Relaxed structures: InSe

Shear strain was applied to InSe between [1-100] and [0001]. The strain is the decrease of the right angle between them, in hundredths of a radian. Only the atoms relaxed in the strained cells.

InSe (P-6m2), +1.12% shear strain between [1-100] and [0001], relaxed in HSE06+D3 (VASP):
{"group": "Cm", "cell": {"a": 6.977, "b": 4.028, "c": 17.123, "beta": 90.64}, "sites": [["In", "2a", 0.0022, 0, 0.0815], ["In", "2a", 0.1643, 0.5, 0.4185], ["In", "2a", 0.1681, 0.5, 0.5815], ["In", "2a", 0.4988, 0.5, 0.9185], ["Se", "2a", 0.0033, 0, 0.6543], ["Se", "2a", 0.3302, 0, 0.8456], ["Se", "2a", 0.3374, 0, 0.1544], ["Se", "2a", 0.4958, 0.5, 0.3457]]}

InSe (P-6m2), +1.12% shear strain between [1-100] and [0001], relaxed in rVV10 (our DFT code):
{"group": "Cm", "cell": {"a": 7.136, "b": 4.12, "c": 16.686, "beta": 90.64}, "sites": [["In", "2a", 0.0008, 0, 0.085], ["In", "2a", 0.1654, 0.5, 0.415], ["In", "2a", 0.1676, 0.5, 0.585], ["In", "2a", 0.4995, 0.5, 0.915], ["Se", "2a", 0.0027, 0, 0.6617], ["Se", "2a", 0.3309, 0, 0.8382], ["Se", "2a", 0.3361, 0, 0.1618], ["Se", "2a", 0.497, 0.5, 0.3383]]}

InSe (P-6m2), +1.12% shear strain between [1-100] and [0001], relaxed in r2SCAN+D3(BJ) (our DFT code):
{"group": "Cm", "cell": {"a": 6.968, "b": 4.023, "c": 16.872, "beta": 90.64}, "sites": [["In", "2a", 0.0014, 0, 0.0825], ["In", "2a", 0.165, 0.5, 0.4175], ["In", "2a", 0.1678, 0.5, 0.5826], ["In", "2a", 0.4992, 0.5, 0.9175], ["Se", "2a", 0.003, 0, 0.6573], ["Se", "2a", 0.3306, 0, 0.8426], ["Se", "2a", 0.3367, 0, 0.1574], ["Se", "2a", 0.4965, 0.5, 0.3427]]}

InSe (P-6m2), +1.12% shear strain between [1-100] and [0001], relaxed in LDA (VASP):
{"group": "Cm", "cell": {"a": 6.89, "b": 3.978, "c": 16.278, "beta": 90.64}, "sites": [["In", "2a", 0.0011, 0, 0.0843], ["In", "2a", 0.1651, 0.5, 0.4157], ["In", "2a", 0.1675, 0.5, 0.5843], ["In", "2a", 0.4996, 0.5, 0.9157], ["Se", "2a", 0.0027, 0, 0.6623], ["Se", "2a", 0.331, 0, 0.8376], ["Se", "2a", 0.3364, 0, 0.1624], ["Se", "2a", 0.4966, 0.5, 0.3377]]}

InSe (P-6m2), +2.25% shear strain between [1-100] and [0001], relaxed in HSE06+D3 (VASP):
{"group": "Cm", "cell": {"a": 6.977, "b": 4.028, "c": 17.124, "beta": 91.29}, "sites": [["In", "2a", 0.0011, 0, 0.0817], ["In", "2a", 0.1653, 0.5, 0.4183], ["In", "2a", 0.1726, 0.5, 0.5812], ["In", "2a", 0.4943, 0.5, 0.9188], ["Se", "2a", 0.0096, 0, 0.6541], ["Se", "2a", 0.3238, 0, 0.8458], ["Se", "2a", 0.3384, 0, 0.1546], ["Se", "2a", 0.4949, 0.5, 0.3454]]}

InSe (P-6m2), +2.25% shear strain between [1-100] and [0001], relaxed in rVV10 (our DFT code):
{"group": "Cm", "cell": {"a": 7.136, "b": 4.12, "c": 16.687, "beta": 91.29}, "sites": [["In", "2a", 0.0024, 0, 0.085], ["In", "2a", 0.1633, 0.5, 0.415], ["In", "2a", 0.1682, 0.5, 0.585], ["In", "2a", 0.4994, 0.5, 0.915], ["Se", "2a", 0.0051, 0, 0.6617], ["Se", "2a", 0.3289, 0, 0.8382], ["Se", "2a", 0.3396, 0, 0.1617], ["Se", "2a", 0.4931, 0.5, 0.3384]]}

InSe (P-6m2), +2.25% shear strain between [1-100] and [0001], relaxed in r2SCAN+D3(BJ) (our DFT code):
{"group": "Cm", "cell": {"a": 6.969, "b": 4.023, "c": 16.873, "beta": 91.29}, "sites": [["In", "2a", 0.0024, 0, 0.0826], ["In", "2a", 0.1638, 0.5, 0.4174], ["In", "2a", 0.1692, 0.5, 0.5825], ["In", "2a", 0.4978, 0.5, 0.9175], ["Se", "2a", 0.0063, 0, 0.6573], ["Se", "2a", 0.3273, 0, 0.8427], ["Se", "2a", 0.3398, 0, 0.1574], ["Se", "2a", 0.4934, 0.5, 0.3426]]}

InSe (P-6m2), +2.25% shear strain between [1-100] and [0001], relaxed in LDA (VASP):
{"group": "Cm", "cell": {"a": 6.891, "b": 3.978, "c": 16.278, "beta": 91.29}, "sites": [["In", "2a", 0.001, 0, 0.9156], ["In", "2a", 0.0039, 0, 0.0842], ["In", "2a", 0.1616, 0.5, 0.4158], ["In", "2a", 0.1667, 0.5, 0.5844], ["Se", "2a", 0.0038, 0, 0.6624], ["Se", "2a", 0.3303, 0, 0.8375], ["Se", "2a", 0.3414, 0, 0.1622], ["Se", "2a", 0.4912, 0.5, 0.3378]]}

InSe (P-6m2), +3.38% shear strain between [1-100] and [0001], relaxed in HSE06+D3 (VASP):
{"group": "Cm", "cell": {"a": 6.978, "b": 4.028, "c": 17.125, "beta": 91.94}, "sites": [["In", "2a", 0.0088, 0, 0.0814], ["In", "2a", 0.1572, 0.5, 0.4186], ["In", "2a", 0.1684, 0.5, 0.5816], ["In", "2a", 0.4989, 0.5, 0.9184], ["Se", "2a", 0.0075, 0, 0.6544], ["Se", "2a", 0.3263, 0, 0.8455], ["Se", "2a", 0.3482, 0, 0.1543], ["Se", "2a", 0.4847, 0.5, 0.3458]]}

InSe (P-6m2), +3.38% shear strain between [1-100] and [0001], relaxed in rVV10 (our DFT code):
{"group": "Cm", "cell": {"a": 7.137, "b": 4.12, "c": 16.688, "beta": 91.94}, "sites": [["In", "2a", 0.0011, 0, 0.9149], ["In", "2a", 0.006, 0, 0.0848], ["In", "2a", 0.1591, 0.5, 0.4152], ["In", "2a", 0.167, 0.5, 0.5851], ["Se", "2a", 0.0058, 0, 0.6617], ["Se", "2a", 0.3286, 0, 0.8382], ["Se", "2a", 0.3453, 0, 0.1616], ["Se", "2a", 0.4871, 0.5, 0.3385]]}

InSe (P-6m2), +3.38% shear strain between [1-100] and [0001], relaxed in r2SCAN+D3(BJ) (our DFT code):
{"group": "Cm", "cell": {"a": 6.969, "b": 4.023, "c": 16.874, "beta": 91.94}, "sites": [["In", "2a", 0.0001, 0, 0.9173], ["In", "2a", 0.007, 0, 0.0824], ["In", "2a", 0.1587, 0.5, 0.4176], ["In", "2a", 0.1674, 0.5, 0.5827], ["Se", "2a", 0.0064, 0, 0.6575], ["Se", "2a", 0.3275, 0, 0.8425], ["Se", "2a", 0.3464, 0, 0.1572], ["Se", "2a", 0.4864, 0.5, 0.3428]]}

InSe (P-6m2), +3.38% shear strain between [1-100] and [0001], relaxed in LDA (VASP):
{"group": "Cm", "cell": {"a": 6.891, "b": 3.978, "c": 16.28, "beta": 91.94}, "sites": [["In", "2a", 0.0018, 0, 0.9155], ["In", "2a", 0.0064, 0, 0.084], ["In", "2a", 0.1587, 0.5, 0.416], ["In", "2a", 0.1664, 0.5, 0.5845], ["Se", "2a", 0.0054, 0, 0.6625], ["Se", "2a", 0.329, 0, 0.8374], ["Se", "2a", 0.3459, 0, 0.1621], ["Se", "2a", 0.4864, 0.5, 0.3379]]}

InSe (P-6m2), +3.38% shear strain between [1-100] and [0001], relaxed in vdW-DF2 (VASP):
{"group": "Cm", "cell": {"a": 7.367, "b": 4.253, "c": 17.272, "beta": 91.94}, "sites": [["In", "2a", 0, 0, 0.9155], ["In", "2a", 0.0082, 0, 0.0842], ["In", "2a", 0.1575, 0.5, 0.4159], ["In", "2a", 0.1675, 0.5, 0.5845], ["Se", "2a", 0.0061, 0, 0.658], ["Se", "2a", 0.3278, 0, 0.842], ["Se", "2a", 0.3472, 0, 0.1577], ["Se", "2a", 0.4857, 0.5, 0.3423]]}
